Relaxed structures: PbCdSn2Se4

In PbCdSn2Se4, a fraction x of the Se atoms was replaced by Te. Every composition used one cell of 8 atoms with 4 of these sites, and the atoms and the lattice relaxed.

PbCdSn2Se4 (Pmmm), relaxed in PBEsol (VASP):
{"group": "Pmmm", "cell": {"a": 4.157, "b": 5.956, "c": 8.343}, "sites": [["Cd", "1a", 0, 0, 0], ["Pb", "1c", 0, 0, 0.5], ["Se", "1e", 0, 0.5, 0], ["Se", "1g", 0, 0.5, 0.5], ["Se", "2s", 0.5, 0, 0.2297], ["Sn", "2t", 0.5, 0.5, 0.2452]]}

PbCdSn2Se4 (Pmmm), relaxed in MS-PBEl (VASP):
{"group": "Pmmm", "cell": {"a": 4.203, "b": 6.035, "c": 8.467}, "sites": [["Cd", "1a", 0, 0, 0], ["Pb", "1c", 0, 0, 0.5], ["Se", "1e", 0, 0.5, 0], ["Se", "1g", 0, 0.5, 0.5], ["Se", "2s", 0.5, 0, 0.2302], ["Sn", "2t", 0.5, 0.5, 0.2447]]}

PbCdSn2Se4 (Pmmm), relaxed in N12-SX (VASP):
{"group": "Pmmm", "cell": {"a": 4.211, "b": 6.01, "c": 8.419}, "sites": [["Cd", "1a", 0, 0, 0], ["Pb", "1c", 0, 0, 0.5], ["Se", "1e", 0, 0.5, 0], ["Se", "1g", 0, 0.5, 0.5], ["Se", "2s", 0.5, 0, 0.2269], ["Sn", "2t", 0.5, 0.5, 0.2435]]}

PbCdSn2TeSe3 (Pmmm), relaxed in PBEsol (VASP):
{"group": "Pmmm", "cell": {"a": 4.252, "b": 5.984, "c": 8.475}, "sites": [["Cd", "1a", 0, 0, 0], ["Pb", "1c", 0, 0, 0.5], ["Se", "1g", 0, 0.5, 0.5], ["Se", "2s", 0.5, 0, 0.2343], ["Sn", "2t", 0.5, 0.5, 0.2596], ["Te", "1e", 0, 0.5, 0]]}

PbCdSn2TeSe3 (Pmmm), relaxed in MS-PBEl (VASP):
{"group": "Pmmm", "cell": {"a": 4.305, "b": 6.05, "c": 8.588}, "sites": [["Cd", "1a", 0, 0, 0], ["Pb", "1c", 0, 0, 0.5], ["Se", "1g", 0, 0.5, 0.5], ["Se", "2s", 0.5, 0, 0.2353], ["Sn", "2t", 0.5, 0.5, 0.2577], ["Te", "1e", 0, 0.5, 0]]}

PbCdSn2Te2Se2 (Pmmm), unstable to distortion according to a learned potential, relaxed in PBEsol (VASP):
{"group": "Pmmm", "cell": {"a": 4.31, "b": 6.095, "c": 8.627}, "sites": [["Cd", "1a", 0, 0, 0], ["Pb", "1c", 0, 0, 0.5], ["Se", "2s", 0.5, 0, 0.2324], ["Sn", "2t", 0.5, 0.5, 0.2468], ["Te", "1e", 0, 0.5, 0], ["Te", "1g", 0, 0.5, 0.5]]}

PbCdSn2Te2Se2 (Pmmm), unstable to distortion according to a learned potential, relaxed in N12-SX (VASP):
{"group": "Pmmm", "cell": {"a": 4.357, "b": 6.145, "c": 8.713}, "sites": [["Cd", "1a", 0, 0, 0], ["Pb", "1c", 0, 0, 0.5], ["Se", "2s", 0.5, 0, 0.2288], ["Sn", "2t", 0.5, 0.5, 0.2455], ["Te", "1e", 0, 0.5, 0], ["Te", "1g", 0, 0.5, 0.5]]}

PbCdSn2Te3Se (Pmmm), unstable to distortion according to a learned potential, relaxed in PBEsol (VASP):
{"group": "Pmmm", "cell": {"a": 4.326, "b": 6.28, "c": 8.687}, "sites": [["Cd", "1a", 0, 0, 0], ["Pb", "1c", 0, 0, 0.5], ["Se", "1e", 0, 0.5, 0], ["Sn", "2t", 0.5, 0.5, 0.2321], ["Te", "1g", 0, 0.5, 0.5], ["Te", "2s", 0.5, 0, 0.2301]]}

PbCdSn2Te4 (Pmmm), relaxed in PBEsol (VASP):
{"group": "Pmmm", "cell": {"a": 4.415, "b": 6.289, "c": 8.814}, "sites": [["Cd", "1a", 0, 0, 0], ["Pb", "1c", 0, 0, 0.5], ["Sn", "2t", 0.5, 0.5, 0.2466], ["Te", "1e", 0, 0.5, 0], ["Te", "1g", 0, 0.5, 0.5], ["Te", "2s", 0.5, 0, 0.2327]]}

PbCdSn2Te4 (Pmmm), relaxed in MS-PBEl (VASP):
{"group": "Pmmm", "cell": {"a": 4.454, "b": 6.349, "c": 8.9}, "sites": [["Cd", "1a", 0, 0, 0], ["Pb", "1c", 0, 0, 0.5], ["Sn", "2t", 0.5, 0.5, 0.2478], ["Te", "1e", 0, 0.5, 0], ["Te", "1g", 0, 0.5, 0.5], ["Te", "2s", 0.5, 0, 0.2335]]}
